Relaxed structures: HfW4Si3C8

Biaxial strain was applied to HfW4Si3C8 in the (0001) plane. Positive strain is tensile. Indices refer to the conventional cell of the ordered crystal (P3m1). The atoms and the rest of the lattice relaxed, so that the only stress is the imposed one.

HfW4Si3C8 (P3m1), relaxed in PBEsol (VASP):
{"group": "P3m1", "cell": {"a": 3.146, "c": 22.64}, "sites": [["C", "1a", 0, 0, 0.3833], ["C", "1a", 0, 0, 0.8696], ["C", "1b", "1/3", "2/3", 0.0129], ["C", "1b", "1/3", "2/3", 0.2488], ["C", "1b", "1/3", "2/3", 0.4942], ["C", "1b", "1/3", "2/3", 0.7398], ["C", "1c", "2/3", "1/3", 0.1385], ["C", "1c", "2/3", "1/3", 0.6293], ["Hf", "1a", 0, 0, 0.9666], ["Si", "1a", 0, 0, 0.4699], ["Si", "1c", "2/3", "1/3", 0.2246], ["Si", "1c", "2/3", "1/3", 0.7143], ["W", "1b", "1/3", "2/3", 0.0981], ["W", "1b", "1/3", "2/3", 0.3422], ["W", "1b", "1/3", "2/3", 0.5871], ["W", "1b", "1/3", "2/3", 0.8327]]}

HfW4Si3C8 (P3m1), -1.5% biaxial strain in the (0001) plane, relaxed in r2SCAN (VASP):
{"group": "P3m1", "cell": {"a": 3.117, "c": 22.838}, "sites": [["C", "1a", 0, 0, 0.3838], ["C", "1a", 0, 0, 0.8701], ["C", "1b", "1/3", "2/3", 0.0131], ["C", "1b", "1/3", "2/3", 0.2486], ["C", "1b", "1/3", "2/3", 0.4938], ["C", "1b", "1/3", "2/3", 0.7392], ["C", "1c", "2/3", "1/3", 0.1393], ["C", "1c", "2/3", "1/3", 0.6296], ["Hf", "1a", 0, 0, 0.9669], ["Si", "1a", 0, 0, 0.47], ["Si", "1c", "2/3", "1/3", 0.2248], ["Si", "1c", "2/3", "1/3", 0.7139], ["W", "1b", "1/3", "2/3", 0.098], ["W", "1b", "1/3", "2/3", 0.3421], ["W", "1b", "1/3", "2/3", 0.5868], ["W", "1b", "1/3", "2/3", 0.8321]]}

HfW4Si3C8 (P3m1), -1.5% biaxial strain in the (0001) plane, relaxed in PBEsol (VASP):
{"group": "P3m1", "cell": {"a": 3.099, "c": 22.866}, "sites": [["C", "1a", 0, 0, 0.384], ["C", "1a", 0, 0, 0.8701], ["C", "1b", "1/3", "2/3", 0.0134], ["C", "1b", "1/3", "2/3", 0.2492], ["C", "1b", "1/3", "2/3", 0.4943], ["C", "1b", "1/3", "2/3", 0.7397], ["C", "1c", "2/3", "1/3", 0.1395], ["C", "1c", "2/3", "1/3", 0.6297], ["Hf", "1a", 0, 0, 0.9662], ["Si", "1a", 0, 0, 0.4697], ["Si", "1c", "2/3", "1/3", 0.2248], ["Si", "1c", "2/3", "1/3", 0.7138], ["W", "1b", "1/3", "2/3", 0.0979], ["W", "1b", "1/3", "2/3", 0.3417], ["W", "1b", "1/3", "2/3", 0.5863], ["W", "1b", "1/3", "2/3", 0.8316]]}

HfW4Si3C8 (P3m1), +1.5% biaxial strain in the (0001) plane, relaxed in r2SCAN (VASP):
{"group": "P3m1", "cell": {"a": 3.212, "c": 22.392}, "sites": [["C", "1a", 0, 0, 0.3824], ["C", "1a", 0, 0, 0.869], ["C", "1b", "1/3", "2/3", 0.0121], ["C", "1b", "1/3", "2/3", 0.2481], ["C", "1b", "1/3", "2/3", 0.4939], ["C", "1b", "1/3", "2/3", 0.7393], ["C", "1c", "2/3", "1/3", 0.1373], ["C", "1c", "2/3", "1/3", 0.6288], ["Hf", "1a", 0, 0, 0.9676], ["Si", "1a", 0, 0, 0.4702], ["Si", "1c", "2/3", "1/3", 0.2242], ["Si", "1c", "2/3", "1/3", 0.7147], ["W", "1b", "1/3", "2/3", 0.0984], ["W", "1b", "1/3", "2/3", 0.3431], ["W", "1b", "1/3", "2/3", 0.5886], ["W", "1b", "1/3", "2/3", 0.8342]]}

HfW4Si3C8 (P3m1), +1.5% biaxial strain in the (0001) plane, relaxed in PBEsol (VASP):
{"group": "P3m1", "cell": {"a": 3.193, "c": 22.405}, "sites": [["C", "1a", 0, 0, 0.3825], ["C", "1a", 0, 0, 0.869], ["C", "1b", "1/3", "2/3", 0.0124], ["C", "1b", "1/3", "2/3", 0.2485], ["C", "1b", "1/3", "2/3", 0.4942], ["C", "1b", "1/3", "2/3", 0.7398], ["C", "1c", "2/3", "1/3", 0.1375], ["C", "1c", "2/3", "1/3", 0.6289], ["Hf", "1a", 0, 0, 0.9669], ["Si", "1a", 0, 0, 0.4701], ["Si", "1c", "2/3", "1/3", 0.2243], ["Si", "1c", "2/3", "1/3", 0.7149], ["W", "1b", "1/3", "2/3", 0.0983], ["W", "1b", "1/3", "2/3", 0.3426], ["W", "1b", "1/3", "2/3", 0.5881], ["W", "1b", "1/3", "2/3", 0.8338]]}

HfW4Si3C8 (P3m1), +3% biaxial strain in the (0001) plane, relaxed in r2SCAN (VASP):
{"group": "P3m1", "cell": {"a": 3.26, "c": 22.146}, "sites": [["C", "1a", 0, 0, 0.3818], ["C", "1a", 0, 0, 0.8683], ["C", "1b", "1/3", "2/3", 0.0114], ["C", "1b", "1/3", "2/3", 0.248], ["C", "1b", "1/3", "2/3", 0.4942], ["C", "1b", "1/3", "2/3", 0.7393], ["C", "1c", "2/3", "1/3", 0.1364], ["C", "1c", "2/3", "1/3", 0.6284], ["Hf", "1a", 0, 0, 0.9678], ["Si", "1a", 0, 0, 0.4703], ["Si", "1c", "2/3", "1/3", 0.2239], ["Si", "1c", "2/3", "1/3", 0.7151], ["W", "1b", "1/3", "2/3", 0.0985], ["W", "1b", "1/3", "2/3", 0.3437], ["W", "1b", "1/3", "2/3", 0.5897], ["W", "1b", "1/3", "2/3", 0.8353]]}

HfW4Si3C8 (P3m1), +3% biaxial strain in the (0001) plane, relaxed in PBEsol (VASP):
{"group": "P3m1", "cell": {"a": 3.241, "c": 22.145}, "sites": [["C", "1a", 0, 0, 0.3818], ["C", "1a", 0, 0, 0.8682], ["C", "1b", "1/3", "2/3", 0.0117], ["C", "1b", "1/3", "2/3", 0.2482], ["C", "1b", "1/3", "2/3", 0.4945], ["C", "1b", "1/3", "2/3", 0.7398], ["C", "1c", "2/3", "1/3", 0.1364], ["C", "1c", "2/3", "1/3", 0.6285], ["Hf", "1a", 0, 0, 0.9671], ["Si", "1a", 0, 0, 0.4703], ["Si", "1c", "2/3", "1/3", 0.224], ["Si", "1c", "2/3", "1/3", 0.7154], ["W", "1b", "1/3", "2/3", 0.0985], ["W", "1b", "1/3", "2/3", 0.3432], ["W", "1b", "1/3", "2/3", 0.5893], ["W", "1b", "1/3", "2/3", 0.8349]]}

HfW4Si3C8 (P3m1), +3% biaxial strain in the (0001) plane, other dimensions held, relaxed in r2SCAN (VASP):
{"group": "P3m1", "cell": {"a": 3.26, "c": 22.62}, "sites": [["C", "1a", 0, 0, 0.3816], ["C", "1a", 0, 0, 0.8687], ["C", "1b", "1/3", "2/3", 0.012], ["C", "1b", "1/3", "2/3", 0.2482], ["C", "1b", "1/3", "2/3", 0.4946], ["C", "1b", "1/3", "2/3", 0.74], ["C", "1c", "2/3", "1/3", 0.1363], ["C", "1c", "2/3", "1/3", 0.6285], ["Hf", "1a", 0, 0, 0.9681], ["Si", "1a", 0, 0, 0.4701], ["Si", "1c", "2/3", "1/3", 0.2236], ["Si", "1c", "2/3", "1/3", 0.7149], ["W", "1b", "1/3", "2/3", 0.0981], ["W", "1b", "1/3", "2/3", 0.3431], ["W", "1b", "1/3", "2/3", 0.5892], ["W", "1b", "1/3", "2/3", 0.835]]}

HfW4Si3C8 (P3m1), +3% biaxial strain in the (0001) plane, other dimensions held, relaxed in PBEsol (VASP):
{"group": "P3m1", "cell": {"a": 3.241, "c": 22.64}, "sites": [["C", "1a", 0, 0, 0.3817], ["C", "1a", 0, 0, 0.8686], ["C", "1b", "1/3", "2/3", 0.0123], ["C", "1b", "1/3", "2/3", 0.2486], ["C", "1b", "1/3", "2/3", 0.4949], ["C", "1b", "1/3", "2/3", 0.7405], ["C", "1c", "2/3", "1/3", 0.1364], ["C", "1c", "2/3", "1/3", 0.6286], ["Hf", "1a", 0, 0, 0.9674], ["Si", "1a", 0, 0, 0.4701], ["Si", "1c", "2/3", "1/3", 0.2238], ["Si", "1c", "2/3", "1/3", 0.715], ["W", "1b", "1/3", "2/3", 0.0981], ["W", "1b", "1/3", "2/3", 0.3427], ["W", "1b", "1/3", "2/3", 0.5887], ["W", "1b", "1/3", "2/3", 0.8345]]}
